Relaxed structures: SrHBr

Films of SrHBr with (100) faces were cut to different thicknesses. Each has the bulk's composition, and bare surfaces. The in-plane lattice was held at the bulk's, and all atoms relaxed.

The (100) surface of SrHBr (P4/nmm), 6.3 Å film, relaxed in r2SCAN (VASP):
9
Lattice="4.2296 0 0 0 7.322 0 0 0 17.1829" pbc="T T F"
H 2.115 0.312 6.346
Br 0 4.614 6.412
Sr 0 1.383 6.607
Br 2.115 2.511 8.591
Sr 2.115 5.737 8.591
H 0 7.252 8.591
Sr 0 1.383 10.576
H 2.115 0.312 10.837
Br 0 4.614 10.771

The (100) surface of SrHBr (P4/nmm), 6.3 Å film, relaxed in PBEsol (GPAW):
9
Lattice="4.1813 0 0 0 7.1467 0 0 0 17.1829" pbc="T T F"
Br 0 4.522 6.424
H 2.091 0.25 6.453
Sr 0 1.351 6.631
Br 2.091 2.466 8.591
Sr 2.091 5.638 8.591
H 0 7.096 8.591
Sr 0 1.351 10.552
H 2.091 0.25 10.73
Br 0 4.522 10.759

The (100) surface of SrHBr (P4/nmm), 8.4 Å film, relaxed in r2SCAN (VASP):
12
Lattice="4.2296 0 0 0 7.322 0 0 0 19.2744" pbc="T T F"
Br 0 4.704 6.318
H 2.115 0.482 6.405
Sr 0 1.627 6.749
Sr 2.115 6.004 8.325
H 0 0.034 8.551
Br 2.115 2.54 8.806
Br 0 4.782 10.468
H 2.115 7.288 10.723
Sr 0 1.318 10.949
Sr 2.115 5.695 12.526
H 0 6.84 12.869
Br 2.115 2.618 12.956

The (100) surface of SrHBr (P4/nmm), 8.4 Å film, relaxed in PBEsol (GPAW):
12
Lattice="4.1813 0 0 0 7.1467 0 0 0 19.2744" pbc="T T F"
Br 0 4.627 6.344
H 2.091 0.443 6.462
Sr 0 1.582 6.765
Sr 2.091 5.852 8.36
H 0 0.045 8.593
Br 2.091 2.496 8.796
Br 0 4.651 10.479
H 2.091 7.102 10.681
Sr 0 1.295 10.914
Sr 2.091 5.565 12.509
H 0 6.704 12.812
Br 2.091 2.52 12.93

The (100) surface of SrHBr (P4/nmm), 10.5 Å film, relaxed in r2SCAN (VASP):
15
Lattice="4.2296 0 0 0 7.322 0 0 0 21.3658" pbc="T T F"
Br 0 4.611 6.321
H 2.115 0.384 6.391
Sr 0 1.511 6.682
Sr 2.115 5.827 8.398
H 0 7.248 8.481
Br 2.115 2.537 8.748
Sr 0 1.092 10.683
Br 0 4.875 10.683
H 2.115 7.202 10.683
Br 2.115 2.537 12.618
H 0 7.248 12.885
Sr 2.115 5.827 12.968
Sr 0 1.511 14.684
H 2.115 0.384 14.975
Br 0 4.611 15.045

The (100) surface of SrHBr (P4/nmm), 10.5 Å film, relaxed in PBEsol (GPAW):
15
Lattice="4.1813 0 0 0 7.1467 0 0 0 21.3658" pbc="T T F"
Br 0 4.528 6.358
H 2.091 0.336 6.467
Sr 0 1.467 6.71
Sr 2.091 5.695 8.435
H 0 7.081 8.523
Br 2.091 2.477 8.751
Sr 0 1.107 10.683
Br 0 4.729 10.683
H 2.091 7.028 10.683
Br 2.091 2.477 12.615
H 0 7.081 12.843
Sr 2.091 5.695 12.931
Sr 0 1.467 14.656
H 2.091 0.336 14.899
Br 0 4.528 15.008

The (100) surface of SrHBr (P4/nmm), 12.5 Å film, relaxed in r2SCAN (VASP):
18
Lattice="4.2296 0 0 0 7.322 0 0 0 23.4573" pbc="T T F"
Br 0 4.746 6.306
H 2.115 0.512 6.391
Sr 0 1.645 6.689
Sr 2.115 5.986 8.366
H 0 0.07 8.509
Br 2.115 2.661 8.736
H 2.115 0.01 10.607
Br 0 4.871 10.63
Sr 0 1.335 10.748
Sr 2.115 5.987 12.709
Br 2.115 2.451 12.828
H 0 7.312 12.85
Br 0 4.661 14.721
H 2.115 7.252 14.948
Sr 0 1.336 15.091
Sr 2.115 5.677 16.768
H 0 6.81 17.066
Br 2.115 2.576 17.152

The (100) surface of SrHBr (P4/nmm), 12.5 Å film, relaxed in PBEsol (GPAW):
18
Lattice="4.1813 0 0 0 7.1467 0 0 0 23.4573" pbc="T T F"
Br 0 4.661 6.349
H 2.091 0.466 6.47
Sr 0 1.599 6.728
Sr 2.091 5.844 8.409
H 0 0.074 8.56
Br 2.091 2.599 8.751
H 2.091 0.01 10.617
Br 0 4.742 10.638
Sr 0 1.319 10.756
Sr 2.091 5.828 12.701
Br 2.091 2.405 12.82
H 0 7.137 12.841
Br 0 4.548 14.706
H 2.091 7.073 14.897
Sr 0 1.303 15.049
Sr 2.091 5.547 16.73
H 0 6.681 16.987
Br 2.091 2.486 17.108
